Relaxed structures: Cs4CdZnGe2

Biaxial strain was applied to Cs4CdZnGe2 in the (001) plane. Positive strain is tensile. Indices refer to the conventional cell of the ordered crystal (C2/m). The atoms and the rest of the lattice relaxed, so that the only stress is the imposed one.

Cs4CdZnGe2 (C2/m), -3% biaxial strain in the (001) plane, relaxed in r2SCAN (VASP):
{"group": "C2/m", "cell": {"a": 7.917, "b": 11.336, "c": 6.96, "beta": 90.14}, "sites": [["Cd", "2a", 0, 0, 0], ["Cs", "8j", 0.1452, 0.3314, 0.7477], ["Ge", "4i", 0.2244, 0, 0.7325], ["Zn", "2c", 0, 0, 0.5]]}

Cs4CdZnGe2 (C2/m), -3% biaxial strain in the (001) plane, relaxed in PBEsol (GPAW):
{"group": "C2/m", "cell": {"a": 7.817, "b": 11.131, "c": 6.81, "beta": 90.01}, "sites": [["Cd", "2a", 0, 0, 0], ["Cs", "8j", 0.1461, 0.3307, 0.748], ["Ge", "4i", 0.2308, 0, 0.7332], ["Zn", "2c", 0, 0, 0.5]]}

Cs4CdZnGe2 (C2/m), -1.5% biaxial strain in the (001) plane, relaxed in r2SCAN (VASP):
{"group": "C2/m", "cell": {"a": 8.04, "b": 11.511, "c": 6.858, "beta": 90.27}, "sites": [["Cd", "2a", 0, 0, 0], ["Cs", "8j", 0.1458, 0.3321, 0.7482], ["Ge", "4i", 0.225, 0, 0.7325], ["Zn", "2c", 0, 0, 0.5]]}

Cs4CdZnGe2 (C2/m), -1.5% biaxial strain in the (001) plane, relaxed in PBEsol (GPAW):
{"group": "C2/m", "cell": {"a": 7.938, "b": 11.303, "c": 6.705, "beta": 90.22}, "sites": [["Cd", "2a", 0, 0, 0], ["Cs", "8j", 0.1465, 0.3313, 0.7484], ["Ge", "4i", 0.2314, 0, 0.7337], ["Zn", "2c", 0, 0, 0.5]]}

Cs4CdZnGe2 (C2/m), +1.5% biaxial strain in the (001) plane, relaxed in r2SCAN (VASP):
{"group": "C2/m", "cell": {"a": 8.285, "b": 11.862, "c": 6.652, "beta": 90.6}, "sites": [["Cd", "2a", 0, 0, 0], ["Cs", "8j", 0.1473, 0.3337, 0.7491], ["Ge", "4i", 0.2261, 0, 0.7331], ["Zn", "2c", 0, 0, 0.5]]}

Cs4CdZnGe2 (C2/m), +1.5% biaxial strain in the (001) plane, relaxed in PBEsol (GPAW):
{"group": "C2/m", "cell": {"a": 8.18, "b": 11.647, "c": 6.507, "beta": 90.51}, "sites": [["Cd", "2a", 0, 0, 0], ["Cs", "8j", 0.1479, 0.333, 0.7493], ["Ge", "4i", 0.2318, 0, 0.7343], ["Zn", "2c", 0, 0, 0.5]]}

Cs4CdZnGe2 (C2/m), +3% biaxial strain in the (001) plane, relaxed in r2SCAN (VASP):
{"group": "C2/m", "cell": {"a": 8.408, "b": 12.037, "c": 6.555, "beta": 90.76}, "sites": [["Cd", "2a", 0, 0, 0], ["Cs", "8j", 0.1484, 0.3347, 0.7495], ["Ge", "4i", 0.2261, 0, 0.7335], ["Zn", "2c", 0, 0, 0.5]]}

Cs4CdZnGe2 (C2/m), +3% biaxial strain in the (001) plane, relaxed in PBEsol (GPAW):
{"group": "C2/m", "cell": {"a": 8.301, "b": 11.82, "c": 6.414, "beta": 90.64}, "sites": [["Cd", "2a", 0, 0, 0], ["Cs", "8j", 0.1488, 0.334, 0.7497], ["Ge", "4i", 0.2316, 0, 0.7345], ["Zn", "2c", 0, 0, 0.5]]}

Cs4CdZnGe2 (C2/m), +3% biaxial strain in the (001) plane, other dimensions held, relaxed in r2SCAN (VASP):
{"group": "C2/m", "cell": {"a": 8.408, "b": 12.037, "c": 6.756, "beta": 90.43}, "sites": [["Cd", "2a", 0, 0, 0], ["Cs", "8j", 0.1497, 0.3347, 0.7486], ["Ge", "4i", 0.2215, 0, 0.7326], ["Zn", "2c", 0, 0, 0.5]]}

Cs4CdZnGe2 (C2/m), +3% biaxial strain in the (001) plane, other dimensions held, relaxed in PBEsol (GPAW):
{"group": "C2/m", "cell": {"a": 8.301, "b": 11.82, "c": 6.604, "beta": 90.37}, "sites": [["Cd", "2a", 0, 0, 0], ["Cs", "8j", 0.1501, 0.334, 0.7488], ["Ge", "4i", 0.2274, 0, 0.7339], ["Zn", "2c", 0, 0, 0.5]]}
